Relaxed structures: Sc4AsS3

One point defect at a time was put into Sc4AsS3: S vacancy (site 1 of 2); Sc vacancy (next to 1 As and 5 S). The perfect cell has 32 atoms. Its lattice was held, and the atoms relaxed.

Sc4AsS3 (I4/mmm), relaxed in r2SCAN:
{"group": "I4/mmm", "cell": {"a": 5.284, "c": 10.559}, "sites": [["As", "2a", 0, 0, 0], ["S", "2b", 0, 0, 0.5], ["S", "4d", 0, 0.5, 0.25], ["Sc", "4c", 0, 0.5, 0], ["Sc", "4e", 0, 0, 0.2514]]}

Sc4AsS3 (I4/mmm), relaxed in r2SCAN+rVV10:
{"group": "I4/mmm", "cell": {"a": 5.268, "c": 10.525}, "sites": [["As", "2a", 0, 0, 0], ["S", "2b", 0, 0, 0.5], ["S", "4d", 0, 0.5, 0.25], ["Sc", "4c", 0, 0.5, 0], ["Sc", "4e", 0, 0, 0.2518]]}

A neutral S vacancy (site 1 of 2) in Sc4AsS3 (I4/mmm), 32-atom cell, relaxed in r2SCAN:
{"group": "I4/mmm", "cell": {"a": 7.473, "c": 21.118}, "sites": [["As", "4c", 0, 0.5, 0], ["As", "4e", 0, 0, 0.2508], ["S", "2a", 0, 0, 0], ["S", "4d", 0, 0.5, 0.25], ["S", "16m", 0.2492, 0.2492, 0.3752], ["Sc", "4e", 0, 0, 0.1247], ["Sc", "4e", 0, 0, 0.375], ["Sc", "8f", 0.25, 0.25, 0.25], ["Sc", "8g", 0, 0.5, 0.1244], ["Sc", "8h", 0.244, 0.244, 0]]}

A neutral S vacancy (site 1 of 2) in Sc4AsS3 (I4/mmm), 32-atom cell, relaxed in PBEsol:
{"group": "I4/mmm", "cell": {"a": 7.384, "c": 20.859}, "sites": [["As", "4c", 0, 0.5, 0], ["As", "4e", 0, 0, 0.2508], ["S", "2a", 0, 0, 0], ["S", "4d", 0, 0.5, 0.25], ["S", "16m", 0.2491, 0.2491, 0.3753], ["Sc", "4e", 0, 0, 0.124], ["Sc", "4e", 0, 0, 0.3754], ["Sc", "8f", 0.25, 0.25, 0.25], ["Sc", "8g", 0, 0.5, 0.1252], ["Sc", "8h", 0.2429, 0.2429, 0]]}

A neutral S vacancy (site 1 of 2) in Sc4AsS3 (I4/mmm), 32-atom cell, relaxed in r2SCAN+rVV10:
{"group": "I4/mmm", "cell": {"a": 7.45, "c": 21.05}, "sites": [["As", "4c", 0, 0.5, 0], ["As", "4e", 0, 0, 0.2509], ["S", "2a", 0, 0, 0], ["S", "4d", 0, 0.5, 0.25], ["S", "16m", 0.2493, 0.2493, 0.3752], ["Sc", "4e", 0, 0, 0.1246], ["Sc", "4e", 0, 0, 0.3754], ["Sc", "8f", 0.25, 0.25, 0.25], ["Sc", "8g", 0, 0.5, 0.1246], ["Sc", "8h", 0.2445, 0.2445, 0]]}

A neutral Sc vacancy (next to 1 As and 5 S) in Sc4AsS3 (I4/mmm), 32-atom cell, relaxed in r2SCAN:
{"group": "I4mm", "cell": {"a": 7.473, "c": 21.118}, "sites": [["As", "2a", 0, 0, 0.5005], ["As", "2a", 0, 0, 0.9969], ["As", "4b", 0, 0.5, 0.2501], ["S", "2a", 0, 0, 0.2498], ["S", "2a", 0, 0, 0.749], ["S", "4b", 0, 0.5, 0.0002], ["S", "8c", 0.2469, 0.2469, 0.3751], ["S", "8c", 0.2498, 0.2498, 0.1252], ["Sc", "2a", 0, 0, 0.1241], ["Sc", "2a", 0, 0, 0.375], ["Sc", "2a", 0, 0, 0.6255], ["Sc", "4b", 0, 0.5, 0.1247], ["Sc", "4b", 0, 0.5, 0.3757], ["Sc", "8c", 0.248, 0.248, 0.7522], ["Sc", "8c", 0.2482, 0.2482, 0.9986]]}

A neutral Sc vacancy (next to 1 As and 5 S) in Sc4AsS3 (I4/mmm), 32-atom cell, relaxed in PBEsol:
{"group": "I4mm", "cell": {"a": 7.384, "c": 20.859}, "sites": [["As", "2a", 0, 0, 0.5005], ["As", "2a", 0, 0, 0.9949], ["As", "4b", 0, 0.5, 0.2501], ["S", "2a", 0, 0, 0.2495], ["S", "2a", 0, 0, 0.7504], ["S", "4b", 0, 0.5, 0.0002], ["S", "8c", 0.2485, 0.2485, 0.3751], ["S", "8c", 0.2498, 0.2498, 0.1253], ["Sc", "2a", 0, 0, 0.1239], ["Sc", "2a", 0, 0, 0.3743], ["Sc", "2a", 0, 0, 0.6264], ["Sc", "4b", 0, 0.5, 0.124], ["Sc", "4b", 0, 0.5, 0.3764], ["Sc", "8c", 0.2484, 0.2484, 0.9991], ["Sc", "8c", 0.2485, 0.2485, 0.7518]]}

A neutral Sc vacancy (next to 1 As and 5 S) in Sc4AsS3 (I4/mmm), 32-atom cell, relaxed in r2SCAN+rVV10:
{"group": "I4mm", "cell": {"a": 7.45, "c": 21.05}, "sites": [["As", "2a", 0, 0, 0.5005], ["As", "2a", 0, 0, 0.9964], ["As", "4b", 0, 0.5, 0.25], ["S", "2a", 0, 0, 0.2498], ["S", "2a", 0, 0, 0.7496], ["S", "4b", 0, 0.5, 0.0002], ["S", "8c", 0.2475, 0.2475, 0.3751], ["S", "8c", 0.2498, 0.2498, 0.1252], ["Sc", "2a", 0, 0, 0.124], ["Sc", "2a", 0, 0, 0.3748], ["Sc", "2a", 0, 0, 0.6258], ["Sc", "4b", 0, 0.5, 0.1246], ["Sc", "4b", 0, 0.5, 0.3758], ["Sc", "8c", 0.2481, 0.2481, 0.7521], ["Sc", "8c", 0.2482, 0.2482, 0.9987]]}
